Computed properties of TiMoIrAg (Pmm2)

This crystal was modelled from WMoIrAg (Pmm2; itself made from WIr by substitution) by replacing W by Ti.

How was it computed?
LDA: plane-wave DFT (VASP), gave the structure
PET-OMat-S: machine-learned potential, relaxed for itself

Computing times, on virtual CPUs of a shared server
Method | k-points | One run
LDA (VASP) | 14×9×8 | not given
rSCAN (GPAW) | 14×9×8 | 91 s on 8 CPUs
PET-OMat-S | n/a | under 1 s on 1 CPU
One run is the wall time to compute the 4-atom cell from scratch, at fixed geometry with those k-points, plus any analysis of its bands, orbitals and charges, which differs between methods.

A machine-learned potential finds that this structure, once disturbed, distorts and gains at least 9 meV per atom. The density of states is a broadened average over interpolated bands, and can be 20% or more from the value at the Fermi level itself. The Fermi velocity is from interpolated bands, which at times puts it 10 to 20% too low.

Where are the atoms?
The crystal is orthorhombic (Pmm2). Its primitive cell in JSON:
{"lattice_angstrom": [[2.7807, 0.0, 0.0], [0.0, 0.0, -4.4391], [0.0, 4.8126, 0.0]], "species": ["Mo", "Ag", "Ti", "Ir"], "fractional": [[0.0, 0.0, 0.1712], [0.5, 0.5, 0.3285], [0.0, 0.5, 0.8218], [0.5, 0.0, 0.6784]]}

What does the calculation predict?
Property | LDA | PET-OMat-S
Formation energy (eV/atom) | −0.108 | −0.060
Volume per atom (Å³) | 14.85 | 15.70
Density of states at E_F (states/eV per atom) | 0.94 | n/a
Highest phonon at Γ (cm⁻¹) | n/a | 248
Mean Fermi velocity (10⁵ m/s) | 2.9 | n/a

It has no band gap in LDA, and the states at the Fermi level are mainly Mo d and Ti d.

What is known of its stability?
At 0 K, local-orbital PBE in the program CP2K finds no imaginary vibration at the zone centre, though PET-OMat-S finds it unstable against strain.